Relaxed structures: ZrOTe

Sheets with different numbers of (001) layers were taken from layered ZrOTe, stacked as in the bulk. Indices refer to the conventional cell of the ordered crystal (P4/nmm). Each sheet stands free in vacuum, and its atoms and in-plane lattice relaxed.

ZrOTe (P4/nmm), relaxed in r2SCAN+rVV10 (our DFT code):
{"group": "P4/nmm", "origin": 2, "cell": {"a": 3.646, "c": 8.986}, "sites": [["O", "2a", 0.25, 0.75, 0], ["Te", "2c", 0.25, 0.25, 0.3181], ["Zr", "2c", 0.25, 0.25, 0.8666]]}

A sheet of ZrOTe (P4/nmm), 1 layer, relaxed in HSE06+D3 (VASP):
6
Lattice="3.6264 0 0 0 3.6264 0 0 0 18.805" pbc="T T F"
Te 1.813 0 6.543
Zr 0 1.813 8.207
O 0 0 9.403
O 1.813 1.813 9.403
Zr 1.813 0 10.598
Te 0 1.813 12.262

A sheet of ZrOTe (P4/nmm), 1 layer, relaxed in rVV10 (our DFT code):
6
Lattice="3.6869 0 0 0 3.6869 0 0 0 18.805" pbc="T T F"
Te 1.843 0 6.492
Zr 0 1.843 8.191
O 0 0 9.403
O 1.843 1.843 9.403
Zr 1.843 0 10.614
Te 0 1.843 12.313

A sheet of ZrOTe (P4/nmm), 1 layer, relaxed in r2SCAN+D3(BJ) (our DFT code):
6
Lattice="3.6443 0 0 0 3.6443 0 0 0 18.805" pbc="T T F"
Te 1.822 0 6.538
Zr 0 1.822 8.204
O 0 0 9.403
O 1.822 1.822 9.403
Zr 1.822 0 10.601
Te 0 1.822 12.267

A sheet of ZrOTe (P4/nmm), 1 layer, relaxed in r2SCAN+rVV10 (our DFT code):
6
Lattice="3.6452 0 0 0 3.6452 0 0 0 18.805" pbc="T T F"
Te 1.823 0 6.539
Zr 0 1.823 8.205
O 0 0 9.403
O 1.823 1.823 9.403
Zr 1.823 0 10.6
Te 0 1.823 12.266

A sheet of ZrOTe (P4/nmm), 2 layers, relaxed in HSE06+D3 (VASP):
12
Lattice="3.6257 0 0 0 3.6257 0 0 0 27.8629" pbc="T T F"
Te 1.813 0 6.532
Zr 0 1.813 8.196
O 0 0 9.391
O 1.813 1.813 9.391
Zr 1.813 0 10.587
Te 0 1.813 12.245
Te 1.813 0 15.618
Zr 0 1.813 17.276
O 0 0 18.472
O 1.813 1.813 18.472
Zr 1.813 0 19.667
Te 0 1.813 21.331

A sheet of ZrOTe (P4/nmm), 2 layers, relaxed in rVV10 (our DFT code):
12
Lattice="3.6878 0 0 0 3.6878 0 0 0 27.8629" pbc="T T F"
Te 1.844 0 6.487
Zr 0 1.844 8.185
O 0 0 9.397
O 1.844 1.844 9.397
Zr 1.844 0 10.61
Te 0 1.844 12.303
Te 1.844 0 15.56
Zr 0 1.844 17.253
O 0 0 18.466
O 1.844 1.844 18.466
Zr 1.844 0 19.678
Te 0 1.844 21.376

A sheet of ZrOTe (P4/nmm), 2 layers, relaxed in r2SCAN+D3(BJ) (our DFT code):
12
Lattice="3.6433 0 0 0 3.6433 0 0 0 27.8629" pbc="T T F"
Te 1.822 0 6.58
Zr 0 1.822 8.247
O 0 0 9.445
O 1.822 1.822 9.445
Zr 1.822 0 10.645
Te 0 1.822 12.303
Te 1.822 0 15.56
Zr 0 1.822 17.218
O 0 0 18.418
O 1.822 1.822 18.418
Zr 1.822 0 19.616
Te 0 1.822 21.283

A sheet of ZrOTe (P4/nmm), 2 layers, relaxed in r2SCAN+rVV10 (our DFT code):
12
Lattice="3.6451 0 0 0 3.6451 0 0 0 27.8629" pbc="T T F"
Te 1.823 0 6.566
Zr 0 1.823 8.233
O 0 0 9.431
O 1.823 1.823 9.431
Zr 1.823 0 10.63
Te 0 1.823 12.291
Te 1.823 0 15.572
Zr 0 1.823 17.233
O 0 0 18.432
O 1.823 1.823 18.432
Zr 1.823 0 19.63
Te 0 1.823 21.297
